Relaxed structures: PtS

Biaxial strain was applied to PtS in the (001) plane. Positive strain is tensile. The atoms and the rest of the lattice relaxed, so that the only stress is the imposed one.

PtS (P42/m), relaxed in HISS+SOC (our DFT code):
{"group": "P4_2/m", "cell": {"a": 6.42, "c": 6.59}, "sites": [["Pt", "2c", 0, 0.5, 0], ["Pt", "2e", 0, 0, 0.25], ["Pt", "4j", 0.2549, 0.5312, 0.5], ["S", "8k", 0.1933, 0.3077, 0.2267]]}

PtS (P42/m), -1.5% biaxial strain in the (001) plane, relaxed in HSE06 (our DFT code):
{"group": "P4_2/m", "cell": {"a": 6.335, "c": 6.682}, "sites": [["Pt", "2c", 0, 0.5, 0], ["Pt", "2e", 0, 0, 0.25], ["Pt", "4j", 0.2561, 0.5284, 0.5], ["S", "8k", 0.1953, 0.3082, 0.2261]]}

PtS (P42/m), -1.5% biaxial strain in the (001) plane, relaxed in PBEsol (our DFT code):
{"group": "P4_2/m", "cell": {"a": 6.301, "c": 6.668}, "sites": [["Pt", "2c", 0, 0.5, 0], ["Pt", "2e", 0, 0, 0.25], ["Pt", "4j", 0.2574, 0.525, 0.5], ["S", "8k", 0.1967, 0.3073, 0.226]]}

PtS (P42/m), -1.5% biaxial strain in the (001) plane, relaxed in r2SCAN (our DFT code):
{"group": "P4_2/m", "cell": {"a": 6.353, "c": 6.703}, "sites": [["Pt", "2c", 0, 0.5, 0], ["Pt", "2e", 0, 0, 0.25], ["Pt", "4j", 0.2567, 0.5273, 0.5], ["S", "8k", 0.1953, 0.3081, 0.2264]]}

PtS (P42/m), -1.5% biaxial strain in the (001) plane, relaxed in HISS+SOC (our DFT code):
{"group": "P4_2/m", "cell": {"a": 6.324, "c": 6.67}, "sites": [["Pt", "2c", 0, 0.5, 0], ["Pt", "2e", 0, 0, 0.25], ["Pt", "4j", 0.2558, 0.5293, 0.5], ["S", "8k", 0.195, 0.3085, 0.2262]]}

PtS (P42/m), -1.5% biaxial strain in the (001) plane, relaxed in LDA (SIESTA):
{"group": "P4_2/m", "cell": {"a": 6.258, "c": 6.658}, "sites": [["Pt", "2c", 0, 0.5, 0], ["Pt", "2e", 0, 0, 0.25], ["Pt", "4j", 0.2585, 0.5247, 0.5], ["S", "8k", 0.1974, 0.3073, 0.2271]]}

PtS (P42/m), -0.75% biaxial strain in the (001) plane, relaxed in HSE06 (our DFT code):
{"group": "P4_2/m", "cell": {"a": 6.383, "c": 6.639}, "sites": [["Pt", "2c", 0, 0.5, 0], ["Pt", "2e", 0, 0, 0.25], ["Pt", "4j", 0.2556, 0.5292, 0.5], ["S", "8k", 0.1944, 0.3077, 0.2264]]}

PtS (P42/m), -0.75% biaxial strain in the (001) plane, relaxed in PBEsol (our DFT code):
{"group": "P4_2/m", "cell": {"a": 6.349, "c": 6.62}, "sites": [["Pt", "2c", 0, 0.5, 0], ["Pt", "2e", 0, 0, 0.25], ["Pt", "4j", 0.2568, 0.5259, 0.5], ["S", "8k", 0.1958, 0.3067, 0.2263]]}

PtS (P42/m), -0.75% biaxial strain in the (001) plane, relaxed in r2SCAN (our DFT code):
{"group": "P4_2/m", "cell": {"a": 6.402, "c": 6.659}, "sites": [["Pt", "2c", 0, 0.5, 0], ["Pt", "2e", 0, 0, 0.25], ["Pt", "4j", 0.2562, 0.5282, 0.5], ["S", "8k", 0.1945, 0.3077, 0.2266]]}

PtS (P42/m), -0.75% biaxial strain in the (001) plane, relaxed in HISS+SOC (our DFT code):
{"group": "P4_2/m", "cell": {"a": 6.372, "c": 6.63}, "sites": [["Pt", "2c", 0, 0.5, 0], ["Pt", "2e", 0, 0, 0.25], ["Pt", "4j", 0.2554, 0.5302, 0.5], ["S", "8k", 0.1941, 0.3081, 0.2264]]}

PtS (P42/m), -0.75% biaxial strain in the (001) plane, relaxed in LDA (SIESTA):
{"group": "P4_2/m", "cell": {"a": 6.306, "c": 6.607}, "sites": [["Pt", "2c", 0, 0.5, 0], ["Pt", "2e", 0, 0, 0.25], ["Pt", "4j", 0.2578, 0.5257, 0.5], ["S", "8k", 0.1965, 0.3066, 0.2275]]}

PtS (P42/m), +0.75% biaxial strain in the (001) plane, relaxed in HSE06 (our DFT code):
{"group": "P4_2/m", "cell": {"a": 6.479, "c": 6.557}, "sites": [["Pt", "2c", 0, 0.5, 0], ["Pt", "2e", 0, 0, 0.25], ["Pt", "4j", 0.2544, 0.531, 0.5], ["S", "8k", 0.1927, 0.3069, 0.2268]]}

PtS (P42/m), +0.75% biaxial strain in the (001) plane, relaxed in PBEsol (our DFT code):
{"group": "P4_2/m", "cell": {"a": 6.445, "c": 6.528}, "sites": [["Pt", "2c", 0, 0.5, 0], ["Pt", "2e", 0, 0, 0.25], ["Pt", "4j", 0.2555, 0.5277, 0.5], ["S", "8k", 0.1941, 0.3057, 0.2268]]}

PtS (P42/m), +0.75% biaxial strain in the (001) plane, relaxed in r2SCAN (our DFT code):
{"group": "P4_2/m", "cell": {"a": 6.498, "c": 6.574}, "sites": [["Pt", "2c", 0, 0.5, 0], ["Pt", "2e", 0, 0, 0.25], ["Pt", "4j", 0.2551, 0.53, 0.5], ["S", "8k", 0.1928, 0.3069, 0.2272]]}

PtS (P42/m), +0.75% biaxial strain in the (001) plane, relaxed in HISS+SOC (our DFT code):
{"group": "P4_2/m", "cell": {"a": 6.468, "c": 6.552}, "sites": [["Pt", "2c", 0, 0.5, 0], ["Pt", "2e", 0, 0, 0.25], ["Pt", "4j", 0.2544, 0.5321, 0.5], ["S", "8k", 0.1925, 0.3074, 0.227]]}

PtS (P42/m), +0.75% biaxial strain in the (001) plane, relaxed in LDA (SIESTA):
{"group": "P4_2/m", "cell": {"a": 6.401, "c": 6.514}, "sites": [["Pt", "2c", 0, 0.5, 0], ["Pt", "2e", 0, 0, 0.25], ["Pt", "4j", 0.2561, 0.5276, 0.5], ["S", "8k", 0.1947, 0.3054, 0.228]]}

PtS (P42/m), +1.5% biaxial strain in the (001) plane, relaxed in HSE06 (our DFT code):
{"group": "P4_2/m", "cell": {"a": 6.528, "c": 6.517}, "sites": [["Pt", "2c", 0, 0.5, 0], ["Pt", "2e", 0, 0, 0.25], ["Pt", "4j", 0.2538, 0.532, 0.5], ["S", "8k", 0.1919, 0.3066, 0.2271]]}

PtS (P42/m), +1.5% biaxial strain in the (001) plane, relaxed in PBEsol (our DFT code):
{"group": "P4_2/m", "cell": {"a": 6.493, "c": 6.483}, "sites": [["Pt", "2c", 0, 0.5, 0], ["Pt", "2e", 0, 0, 0.25], ["Pt", "4j", 0.2547, 0.5286, 0.5], ["S", "8k", 0.1932, 0.3053, 0.227]]}

PtS (P42/m), +1.5% biaxial strain in the (001) plane, relaxed in r2SCAN (our DFT code):
{"group": "P4_2/m", "cell": {"a": 6.547, "c": 6.534}, "sites": [["Pt", "2c", 0, 0.5, 0], ["Pt", "2e", 0, 0, 0.25], ["Pt", "4j", 0.2545, 0.5309, 0.5], ["S", "8k", 0.192, 0.3066, 0.2275]]}

PtS (P42/m), +1.5% biaxial strain in the (001) plane, relaxed in HISS+SOC (our DFT code):
{"group": "P4_2/m", "cell": {"a": 6.516, "c": 6.515}, "sites": [["Pt", "2c", 0, 0.5, 0], ["Pt", "2e", 0, 0, 0.25], ["Pt", "4j", 0.2539, 0.5331, 0.5], ["S", "8k", 0.1917, 0.3072, 0.2272]]}

PtS (P42/m), +1.5% biaxial strain in the (001) plane, relaxed in LDA (SIESTA):
{"group": "P4_2/m", "cell": {"a": 6.449, "c": 6.465}, "sites": [["Pt", "2c", 0, 0.5, 0], ["Pt", "2e", 0, 0, 0.25], ["Pt", "4j", 0.2552, 0.5285, 0.5], ["S", "8k", 0.1937, 0.3049, 0.2284]]}

PtS (P42/m), +1.5% biaxial strain in the (001) plane, other dimensions held, relaxed in HSE06 (our DFT code):
{"group": "P4_2/m", "cell": {"a": 6.528, "c": 6.597}, "sites": [["Pt", "2c", 0, 0.5, 0], ["Pt", "2e", 0, 0, 0.25], ["Pt", "4j", 0.2542, 0.5322, 0.5], ["S", "8k", 0.192, 0.3075, 0.2264]]}

PtS (P42/m), +1.5% biaxial strain in the (001) plane, other dimensions held, relaxed in PBEsol (our DFT code):
{"group": "P4_2/m", "cell": {"a": 6.493, "c": 6.573}, "sites": [["Pt", "2c", 0, 0.5, 0], ["Pt", "2e", 0, 0, 0.25], ["Pt", "4j", 0.2552, 0.5287, 0.5], ["S", "8k", 0.1933, 0.3064, 0.2263]]}

PtS (P42/m), +1.5% biaxial strain in the (001) plane, other dimensions held, relaxed in r2SCAN (our DFT code):
{"group": "P4_2/m", "cell": {"a": 6.547, "c": 6.617}, "sites": [["Pt", "2c", 0, 0.5, 0], ["Pt", "2e", 0, 0, 0.25], ["Pt", "4j", 0.2549, 0.531, 0.5], ["S", "8k", 0.1921, 0.3075, 0.2268]]}

PtS (P42/m), +1.5% biaxial strain in the (001) plane, other dimensions held, relaxed in HISS+SOC (our DFT code):
{"group": "P4_2/m", "cell": {"a": 6.516, "c": 6.59}, "sites": [["Pt", "2c", 0, 0.5, 0], ["Pt", "2e", 0, 0, 0.25], ["Pt", "4j", 0.2542, 0.5332, 0.5], ["S", "8k", 0.1918, 0.308, 0.2266]]}

PtS (P42/m), +1.5% biaxial strain in the (001) plane, other dimensions held, relaxed in LDA (SIESTA):
{"group": "P4_2/m", "cell": {"a": 6.449, "c": 6.561}, "sites": [["Pt", "2c", 0, 0.5, 0], ["Pt", "2e", 0, 0, 0.25], ["Pt", "4j", 0.2558, 0.5284, 0.5], ["S", "8k", 0.194, 0.3061, 0.2275]]}
